Relaxed structures: Sc4Bi2AsTe

In Sc4Bi2AsTe, every Bi atom was replaced by P, Mo, In or Sb. Each began in the structure of Sc4Bi2AsTe, and the atoms and the lattice relaxed within its symmetry.

Sc4Bi2AsTe (Cmmm), relaxed in PBEsol (our DFT code):
{"group": "Cmmm", "cell": {"a": 8.216, "b": 11.571, "c": 4.069}, "sites": [["As", "2c", 0, 0.5, 0.5], ["Bi", "4e", 0.25, 0.25, 0], ["Sc", "4g", 0.2264, 0.5, 0], ["Sc", "4j", 0, 0.2626, 0.5], ["Te", "2d", 0, 0, 0.5]]}

Sc4Bi2AsTe (Cmmm), relaxed in SG4 (VASP):
{"group": "Cmmm", "cell": {"a": 8.213, "b": 11.565, "c": 4.067}, "sites": [["As", "2c", 0, 0.5, 0.5], ["Bi", "4e", 0.25, 0.25, 0], ["Sc", "4g", 0.2266, 0.5, 0], ["Sc", "4j", 0, 0.2625, 0.5], ["Te", "2d", 0, 0, 0.5]]}

Sc4Bi2AsTe (Cmmm), relaxed in HISS (our DFT code):
{"group": "Cmmm", "cell": {"a": 8.286, "b": 11.657, "c": 4.107}, "sites": [["As", "2c", 0, 0.5, 0.5], ["Bi", "4e", 0.25, 0.25, 0], ["Sc", "4g", 0.2261, 0.5, 0], ["Sc", "4j", 0, 0.2626, 0.5], ["Te", "2d", 0, 0, 0.5]]}

Sc4AsP2Te (Cmmm), relaxed in SG4 (VASP):
{"group": "Cmmm", "cell": {"a": 7.698, "b": 10.856, "c": 3.831}, "sites": [["As", "2c", 0, 0.5, 0.5], ["P", "4e", 0.25, 0.25, 0], ["Sc", "4g", 0.2319, 0.5, 0], ["Sc", "4j", 0, 0.2583, 0.5], ["Te", "2d", 0, 0, 0.5]]}

Sc4AsP2Te (Cmmm), relaxed in HSE06 (our DFT code):
{"group": "Cmmm", "cell": {"a": 7.781, "b": 10.954, "c": 3.869}, "sites": [["As", "2c", 0, 0.5, 0.5], ["P", "4e", 0.25, 0.25, 0], ["Sc", "4g", 0.2313, 0.5, 0], ["Sc", "4j", 0, 0.2585, 0.5], ["Te", "2d", 0, 0, 0.5]]}

Sc4AsP2Te (Cmmm), relaxed in HISS (our DFT code):
{"group": "Cmmm", "cell": {"a": 7.774, "b": 10.946, "c": 3.867}, "sites": [["As", "2c", 0, 0.5, 0.5], ["P", "4e", 0.25, 0.25, 0], ["Sc", "4g", 0.2311, 0.5, 0], ["Sc", "4j", 0, 0.2586, 0.5], ["Te", "2d", 0, 0, 0.5]]}

Sc4Mo2AsTe (Cmmm), unstable to distortion according to a learned potential, relaxed in SG4 (VASP):
{"group": "Cmmm", "cell": {"a": 9.752, "b": 11.261, "c": 2.954}, "sites": [["As", "2c", 0, 0.5, 0.5], ["Mo", "4e", 0.25, 0.25, 0], ["Sc", "4g", 0.2318, 0.5, 0], ["Sc", "4j", 0, 0.2639, 0.5], ["Te", "2d", 0, 0, 0.5]]}

Sc4Mo2AsTe (Cmmm), unstable to distortion according to a learned potential, relaxed in HSE06 (our DFT code):
{"group": "Cmmm", "cell": {"a": 9.721, "b": 11.144, "c": 3.108}, "sites": [["As", "2c", 0, 0.5, 0.5], ["Mo", "4e", 0.25, 0.25, 0], ["Sc", "4g", 0.2288, 0.5, 0], ["Sc", "4j", 0, 0.2626, 0.5], ["Te", "2d", 0, 0, 0.5]]}

Sc4Mo2AsTe (Cmmm), unstable to distortion according to a learned potential, relaxed in HISS (our DFT code):
{"group": "Cmmm", "cell": {"a": 9.872, "b": 11.061, "c": 3.107}, "sites": [["As", "2c", 0, 0.5, 0.5], ["Mo", "4e", 0.25, 0.25, 0], ["Sc", "4g", 0.2259, 0.5, 0], ["Sc", "4j", 0, 0.2621, 0.5], ["Te", "2d", 0, 0, 0.5]]}

Sc4In2AsTe (Cmmm), unstable to distortion according to a learned potential, relaxed in SG4 (VASP):
{"group": "Cmmm", "cell": {"a": 8.593, "b": 11.452, "c": 3.796}, "sites": [["As", "2c", 0, 0.5, 0.5], ["In", "4e", 0.25, 0.25, 0], ["Sc", "4g", 0.2261, 0.5, 0], ["Sc", "4j", 0, 0.2609, 0.5], ["Te", "2d", 0, 0, 0.5]]}

Sc4In2AsTe (Cmmm), unstable to distortion according to a learned potential, relaxed in r2SCAN (our DFT code):
{"group": "Cmmm", "cell": {"a": 8.53, "b": 11.632, "c": 3.919}, "sites": [["As", "2c", 0, 0.5, 0.5], ["In", "4e", 0.25, 0.25, 0], ["Sc", "4g", 0.226, 0.5, 0], ["Sc", "4j", 0, 0.262, 0.5], ["Te", "2d", 0, 0, 0.5]]}

Sc4In2AsTe (Cmmm), unstable to distortion according to a learned potential, relaxed in HSE06 (our DFT code):
{"group": "Cmmm", "cell": {"a": 8.753, "b": 11.634, "c": 3.804}, "sites": [["As", "2c", 0, 0.5, 0.5], ["In", "4e", 0.25, 0.25, 0], ["Sc", "4g", 0.2274, 0.5, 0], ["Sc", "4j", 0, 0.2623, 0.5], ["Te", "2d", 0, 0, 0.5]]}

Sc4In2AsTe (Cmmm), unstable to distortion according to a learned potential, relaxed in HISS (our DFT code):
{"group": "Cmmm", "cell": {"a": 8.734, "b": 11.642, "c": 3.814}, "sites": [["As", "2c", 0, 0.5, 0.5], ["In", "4e", 0.25, 0.25, 0], ["Sc", "4g", 0.2273, 0.5, 0], ["Sc", "4j", 0, 0.2633, 0.5], ["Te", "2d", 0, 0, 0.5]]}

Sc4Sb2AsTe (Cmmm), relaxed in SG4 (VASP):
{"group": "Cmmm", "cell": {"a": 8.102, "b": 11.42, "c": 4.018}, "sites": [["As", "2c", 0, 0.5, 0.5], ["Sb", "4e", 0.25, 0.25, 0], ["Sc", "4g", 0.2283, 0.5, 0], ["Sc", "4j", 0, 0.2609, 0.5], ["Te", "2d", 0, 0, 0.5]]}

Sc4Sb2AsTe (Cmmm), relaxed in r2SCAN (our DFT code):
{"group": "Cmmm", "cell": {"a": 8.21, "b": 11.573, "c": 4.073}, "sites": [["As", "2c", 0, 0.5, 0.5], ["Sb", "4e", 0.25, 0.25, 0], ["Sc", "4g", 0.2274, 0.5, 0], ["Sc", "4j", 0, 0.2613, 0.5], ["Te", "2d", 0, 0, 0.5]]}

Sc4Sb2AsTe (Cmmm), relaxed in HSE06 (our DFT code):
{"group": "Cmmm", "cell": {"a": 8.195, "b": 11.521, "c": 4.059}, "sites": [["As", "2c", 0, 0.5, 0.5], ["Sb", "4e", 0.25, 0.25, 0], ["Sc", "4g", 0.2275, 0.5, 0], ["Sc", "4j", 0, 0.261, 0.5], ["Te", "2d", 0, 0, 0.5]]}

Sc4Sb2AsTe (Cmmm), relaxed in HISS (our DFT code):
{"group": "Cmmm", "cell": {"a": 8.185, "b": 11.518, "c": 4.062}, "sites": [["As", "2c", 0, 0.5, 0.5], ["Sb", "4e", 0.25, 0.25, 0], ["Sc", "4g", 0.2274, 0.5, 0], ["Sc", "4j", 0, 0.2612, 0.5], ["Te", "2d", 0, 0, 0.5]]}

Sc4Sb2AsTe (Cmmm), held on the lattice of Sc4Bi2AsTe, relaxed in PBEsol (our DFT code):
{"group": "Cmmm", "cell": {"a": 8.216, "b": 11.571, "c": 4.069}, "sites": [["As", "2c", 0, 0.5, 0.5], ["Sb", "4e", 0.25, 0.25, 0], ["Sc", "4g", 0.2272, 0.5, 0], ["Sc", "4j", 0, 0.2614, 0.5], ["Te", "2d", 0, 0, 0.5]]}

Sc4Sb2AsTe (Cmmm), held on the lattice of Sc4Bi2AsTe, relaxed in SG4 (VASP):
{"group": "Cmmm", "cell": {"a": 8.213, "b": 11.565, "c": 4.067}, "sites": [["As", "2c", 0, 0.5, 0.5], ["Sb", "4e", 0.25, 0.25, 0], ["Sc", "4g", 0.2274, 0.5, 0], ["Sc", "4j", 0, 0.2613, 0.5], ["Te", "2d", 0, 0, 0.5]]}

Sc4Sb2AsTe (Cmmm), held on the lattice of Sc4Bi2AsTe, relaxed in r2SCAN (our DFT code):
{"group": "Cmmm", "cell": {"a": 8.312, "b": 11.712, "c": 4.12}, "sites": [["As", "2c", 0, 0.5, 0.5], ["Sb", "4e", 0.25, 0.25, 0], ["Sc", "4g", 0.2267, 0.5, 0], ["Sc", "4j", 0, 0.2617, 0.5], ["Te", "2d", 0, 0, 0.5]]}

Sc4Sb2AsTe (Cmmm), held on the lattice of Sc4Bi2AsTe, relaxed in HSE06 (our DFT code):
{"group": "Cmmm", "cell": {"a": 8.298, "b": 11.663, "c": 4.106}, "sites": [["As", "2c", 0, 0.5, 0.5], ["Sb", "4e", 0.25, 0.25, 0], ["Sc", "4g", 0.2268, 0.5, 0], ["Sc", "4j", 0, 0.2614, 0.5], ["Te", "2d", 0, 0, 0.5]]}

Sc4Sb2AsTe (Cmmm), held on the lattice of Sc4Bi2AsTe, relaxed in HISS (our DFT code):
{"group": "Cmmm", "cell": {"a": 8.284, "b": 11.657, "c": 4.108}, "sites": [["As", "2c", 0, 0.5, 0.5], ["Sb", "4e", 0.25, 0.25, 0], ["Sc", "4g", 0.2267, 0.5, 0], ["Sc", "4j", 0, 0.2615, 0.5], ["Te", "2d", 0, 0, 0.5]]}
